Relaxed structures: CsGaSe2

In CsGaSe2, every Se atom was replaced by S or Te. Each began in the structure of CsGaSe2, and the atoms and the lattice relaxed within its symmetry.

CsGaS2 (C2/c), relaxed in PBEsol:
{"group": "C2/c", "cell": {"a": 7.414, "b": 12.043, "c": 5.892, "beta": 113.16}, "sites": [["Cs", "4e", 0, 0.3575, 0.25], ["Ga", "4e", 0, 0.0038, 0.75], ["S", "8f", 0.1829, 0.102, 0.0966]]}

CsGaTe2 (C2/c), relaxed in r2SCAN:
{"group": "C2/c", "cell": {"a": 8.278, "b": 13.308, "c": 6.727, "beta": 114.74}, "sites": [["Cs", "4e", 0, 0.3667, 0.25], ["Ga", "4e", 0, 0.0034, 0.75], ["Te", "8f", 0.1861, 0.1109, 0.1022]]}

CsGaTe2 (C2/c), held on the lattice of CsGaSe2, relaxed in r2SCAN:
{"group": "C2/c", "cell": {"a": 7.759, "b": 12.694, "c": 6.196, "beta": 113.46}, "sites": [["Cs", "4e", 0, 0.3723, 0.25], ["Ga", "4e", 0, 0.0045, 0.75], ["Te", "8f", 0.1983, 0.1217, 0.1074]]}

CsGaTe2 (C2/c), held on the lattice of CsGaSe2, relaxed in PBEsol:
{"group": "C2/c", "cell": {"a": 7.637, "b": 12.363, "c": 6.154, "beta": 113.63}, "sites": [["Cs", "4e", 0, 0.3762, 0.25], ["Ga", "4e", 0, 0.0052, 0.75], ["Te", "8f", 0.2017, 0.1264, 0.1101]]}
